Relaxed structures: Ti4Al5

One point defect at a time was put into Ti4Al5: Ti-on-Al antisite (next to 8 Al and 4 Ti); Al vacancy (next to 6 Al and 6 Ti); He interstitial. The perfect cell has 27 atoms. Its lattice was held, and the atoms relaxed.

Ti4Al5 (I4/mmm), relaxed in r2SCAN:
{"group": "I4/mmm", "cell": {"a": 8.681, "c": 3.833}, "sites": [["Al", "2a", 0, 0, 0], ["Al", "8h", 0.1697, 0.1697, 0.5], ["Ti", "8i", 0, 0.3215, 0]]}

Ti4Al5 (I4/mmm), relaxed in PBEsol:
{"group": "I4/mmm", "cell": {"a": 8.644, "c": 3.81}, "sites": [["Al", "2a", 0, 0, 0], ["Al", "8h", 0.1697, 0.1697, 0.5], ["Ti", "8i", 0, 0.3233, 0]]}

Ti4Al5 (I4/mmm), relaxed in r2SCAN+rVV10:
{"group": "I4/mmm", "cell": {"a": 8.666, "c": 3.827}, "sites": [["Al", "2a", 0, 0, 0], ["Al", "8h", 0.1697, 0.1697, 0.5], ["Ti", "8i", 0, 0.3217, 0]]}

A neutral Ti-on-Al antisite (next to 8 Al and 4 Ti) in Ti4Al5 (I4/mmm), 27-atom cell, relaxed in r2SCAN:
{"group": "I4/mmm", "cell": {"a": 8.681, "c": 11.5}, "sites": [["Al", "4e", 0, 0, 0.3316], ["Al", "8h", 0.1699, 0.1699, 0.5], ["Al", "16m", 0.1699, 0.1699, 0.1643], ["Ti", "2a", 0, 0, 0], ["Ti", "8i", 0, 0.321, 0], ["Ti", "16n", 0, 0.3219, 0.3323]]}

A neutral Ti-on-Al antisite (next to 8 Al and 4 Ti) in Ti4Al5 (I4/mmm), 27-atom cell, relaxed in PBEsol:
{"group": "I4/mmm", "cell": {"a": 8.644, "c": 11.429}, "sites": [["Al", "4e", 0, 0, 0.3318], ["Al", "8h", 0.17, 0.17, 0.5], ["Al", "16m", 0.1698, 0.1698, 0.1642], ["Ti", "2a", 0, 0, 0], ["Ti", "8i", 0, 0.3224, 0], ["Ti", "16n", 0, 0.3236, 0.3322]]}

A neutral Ti-on-Al antisite (next to 8 Al and 4 Ti) in Ti4Al5 (I4/mmm), 27-atom cell, relaxed in r2SCAN+rVV10:
{"group": "I4/mmm", "cell": {"a": 8.666, "c": 11.482}, "sites": [["Al", "4e", 0, 0, 0.3316], ["Al", "8h", 0.1699, 0.1699, 0.5], ["Al", "16m", 0.1699, 0.1699, 0.1643], ["Ti", "2a", 0, 0, 0], ["Ti", "8i", 0, 0.3211, 0], ["Ti", "16n", 0, 0.3221, 0.3323]]}

A neutral Al vacancy (next to 6 Al and 6 Ti) in Ti4Al5 (I4/mmm), 27-atom cell, relaxed in r2SCAN:
{"group": "Fmm2", "cell": {"a": 11.5, "b": 12.276, "c": 12.276}, "sites": [["Al", "4a", 0, 0, 0], ["Al", "4a", 0, 0, 0.6705], ["Al", "8c", 0, 0.1705, 0.4994], ["Al", "8d", 0.1655, 0, 0.4998], ["Al", "8d", 0.1675, 0, 0.1689], ["Al", "8d", 0.1687, 0, 0.8309], ["Al", "16e", 0.1678, 0.1695, 0.0007], ["Ti", "8c", 0, 0.159, 0.1605], ["Ti", "8c", 0, 0.1606, 0.8407], ["Ti", "16e", 0.1656, 0.1626, 0.6625], ["Ti", "16e", 0.1676, 0.163, 0.3364]]}

A neutral Al vacancy (next to 6 Al and 6 Ti) in Ti4Al5 (I4/mmm), 27-atom cell, relaxed in PBEsol:
{"group": "Fmm2", "cell": {"a": 11.429, "b": 12.225, "c": 12.225}, "sites": [["Al", "4a", 0, 0, 0.0004], ["Al", "4a", 0, 0, 0.6705], ["Al", "8c", 0, 0.1704, 0.4992], ["Al", "8d", 0.1648, 0, 0.4992], ["Al", "8d", 0.1666, 0, 0.1699], ["Al", "8d", 0.1688, 0, 0.831], ["Al", "16e", 0.1677, 0.1695, 0.0006], ["Ti", "8c", 0, 0.1606, 0.1618], ["Ti", "8c", 0, 0.1614, 0.8398], ["Ti", "16e", 0.1657, 0.1628, 0.6627], ["Ti", "16e", 0.1673, 0.1636, 0.3359]]}

A neutral Al vacancy (next to 6 Al and 6 Ti) in Ti4Al5 (I4/mmm), 27-atom cell, relaxed in r2SCAN+rVV10:
{"group": "Fmm2", "cell": {"a": 11.482, "b": 12.256, "c": 12.256}, "sites": [["Al", "4a", 0, 0, 0.0001], ["Al", "4a", 0, 0, 0.6706], ["Al", "8c", 0, 0.1706, 0.4994], ["Al", "8d", 0.1653, 0, 0.4997], ["Al", "8d", 0.1675, 0, 0.169], ["Al", "8d", 0.1688, 0, 0.831], ["Al", "16e", 0.1679, 0.1694, 0.0007], ["Ti", "8c", 0, 0.1588, 0.1605], ["Ti", "8c", 0, 0.1604, 0.8408], ["Ti", "16e", 0.1656, 0.1627, 0.6626], ["Ti", "16e", 0.1675, 0.1631, 0.3363]]}

A neutral He interstitial in Ti4Al5 (I4/mmm), 27-atom cell, relaxed in r2SCAN:
28
Lattice="-4.3403 -4.3403 5.7501 -4.3403 4.3403 -5.7501 4.3403 -4.3403 -5.7501" pbc="T T T"
Ti -2.727 0.103 -7.774
Ti -0.053 -2.698 -7.683
Ti -1.592 -4.238 -5.803
Ti 1.487 -4.238 -5.803
Al -1.543 -1.364 -5.784
Al -2.916 -5.714 -3.867
Al 2.811 -5.714 -3.867
Al -2.916 -2.762 -3.868
Ti -0.053 -2.69 -3.883
Ti -2.847 0.103 -3.852
Al -1.518 -7.086 -1.951
Al 1.413 -7.086 -1.951
Ti -1.719 -4.237 -2.023
Al -1.519 -1.388 -1.951
Al -4.393 -4.238 -1.948
Ti -4.393 -1.438 -1.933
He -0.053 -4.243 -0.996
Al -0.053 -8.579 -0.037
Ti -0.053 -5.903 0.039
Al -2.902 -5.704 -0.034
Al -5.884 -2.772 -0.034
Al -2.902 -2.772 -0.034
Ti -0.053 -2.573 0.041
Al -1.529 -7.102 1.882
Al -4.393 -4.238 1.883
Ti -1.598 -4.237 1.899
Ti -4.393 -1.446 1.866
Al -2.927 -5.728 3.799

A neutral He interstitial in Ti4Al5 (I4/mmm), 27-atom cell, relaxed in PBEsol:
28
Lattice="-4.3222 -4.3222 5.7143 -4.3222 4.3222 -5.7143 4.3222 -4.3222 -5.7143" pbc="T T T"
Ti -2.725 0.102 -7.727
Ti -0.052 -2.699 -7.636
Ti -1.574 -4.22 -5.766
Ti 1.469 -4.22 -5.765
Al -1.537 -1.36 -5.747
Ti -0.052 -2.7 -3.856
Al -2.905 -5.69 -3.844
Al 2.8 -5.69 -3.843
Al -2.905 -2.751 -3.843
Ti -2.855 0.102 -3.831
Ti -1.702 -4.22 -2.013
Al -1.514 -7.058 -1.94
Al 1.409 -7.058 -1.94
Al -4.375 -4.22 -1.935
Ti -4.375 -1.42 -1.922
Al -1.514 -1.382 -1.94
He -0.052 -4.221 -0.987
Al -0.052 -8.542 -0.038
Ti -0.052 -5.87 0.04
Al -2.89 -5.682 -0.033
Al -5.859 -2.758 -0.033
Al -2.89 -2.758 -0.033
Ti -0.052 -2.571 0.04
Al -1.522 -7.073 1.871
Al -4.375 -4.22 1.871
Ti -1.572 -4.22 1.883
Ti -4.375 -1.418 1.858
Al -2.913 -5.704 3.774

A neutral He interstitial in Ti4Al5 (I4/mmm), 27-atom cell, relaxed in r2SCAN+rVV10:
28
Lattice="-4.333 -4.333 5.7411 -4.333 4.333 -5.7411 4.333 -4.333 -5.7411" pbc="T T T"
Ti -2.725 0.102 -7.761
Ti -0.053 -2.696 -7.671
Ti -1.587 -4.231 -5.793
Ti 1.482 -4.231 -5.793
Al -1.54 -1.361 -5.775
Al -2.912 -5.705 -3.862
Al 2.807 -5.705 -3.862
Al -2.912 -2.757 -3.862
Ti -0.053 -2.687 -3.877
Ti -2.843 0.102 -3.846
Ti -1.713 -4.231 -2.02
Al -1.516 -7.076 -1.948
Al 1.411 -7.076 -1.948
Al -4.386 -4.231 -1.944
Ti -4.386 -1.433 -1.93
Al -1.516 -1.385 -1.948
He -0.053 -4.233 -0.992
Al -0.053 -8.564 -0.038
Ti -0.053 -5.891 0.038
Al -2.898 -5.694 -0.034
Al -5.873 -2.767 -0.034
Al -2.898 -2.767 -0.034
Ti -0.053 -2.571 0.038
Al -1.526 -7.09 1.88
Al -4.386 -4.231 1.88
Ti -1.595 -4.231 1.895
Ti -4.386 -1.441 1.864
Al -2.922 -5.718 3.793
